WTi2Al (P42/mmc)

This crystal was derived from WMo2Al (P42/mmc) by replacing Mo by Ti.

r2SCAN: meta-GGA DFT (our DFT code), gave the structure
HSE06: hybrid DFT (our DFT code), at the r2SCAN geometry
PBEsol: plane-wave DFT (our DFT code), relaxed for itself
PET-OMAD-S: machine-learned potential, relaxed for itself

Computing times, on virtual CPUs of a shared AMD EPYC server
Method | k-points | One run
r2SCAN (our DFT code) | 7×7×7 | 33 s on 1 CPU
r2SCAN (VASP) | 7×7×7 | not given
PBEsol (our DFT code) | 7×7×7 | 13 s on 1 CPU
r2SCAN+SOC (our DFT code) | 7×7×7 | 69 s on 1 CPU
r2SCAN-L (VASP) | 7×7×7 | not given
HSE06 (our DFT code) | 6×6×6 | 57 s on 4 CPUs
PET-OMAD-S | n/a | under 1 s on 1 CPU
PBEsol+DMFT (w2dynamics) | 8×8×8 | not given
One run is the wall time to compute the 8-atom cell from scratch, at fixed geometry with those k-points, plus any analysis of its bands, orbitals and charges, which differs between methods. DMFT's k-points and times are for primitive cells, which can have fewer atoms, and one run covers its bands and all the iterations of its loop.

HSE06 tends to make a metal's bands too wide and its moments too large, so a GGA is often nearer to measurement. The density of states is a broadened average over interpolated bands, and can be 20% or more from the value at the Fermi level itself.

Property | r2SCAN | HSE06 | PBEsol | PET-OMAD-S
Formation energy (eV/atom) | −0.153 | n/a | −0.152 | −0.171
Volume per atom (Å³) | 15.95 | n/a | 15.64 | 15.59
Bulk modulus (GPa) | n/a | n/a | n/a | 148
Density of states at E_F (states/eV per atom) | 1.38 | 1.20 | 1.44 | n/a
Highest phonon at Γ (cm⁻¹) | n/a | n/a | 324 | 322

It has no band gap in r2SCAN, and the states at the Fermi level are mainly Ti d and W d. It has none in HSE06 either. The force field EAM disagrees on the volume per atom, giving 17.66 Å³. Dynamical mean-field theory (PBEsol+DMFT in w2dynamics; U = 3.7 eV and J = 0.57 eV on Ti d) describes the paramagnet at 600 K. Such results depend on U and J. The paramagnet is a Fermi liquid. It has a mass enhancement of 1.2 and no large unscreened d moment.

At 0 K, PBEsol finds an imaginary vibration in a supercell of 144 atoms, which may only come from too few k-points.

The crystal is tetragonal (P42/mmc). Its primitive cell in extended XYZ format, in Å:
8
Lattice="4.9939 0 0 0 4.9939 0 0 0 5.1164" pbc="T T T"
Al 0 2.497 0
Al 2.497 0 2.558
Ti 1.216 2.497 2.558
Ti 3.778 2.497 2.558
Ti 2.497 1.216 0
Ti 2.497 3.778 0
W 0 0 1.279
W 0 0 3.837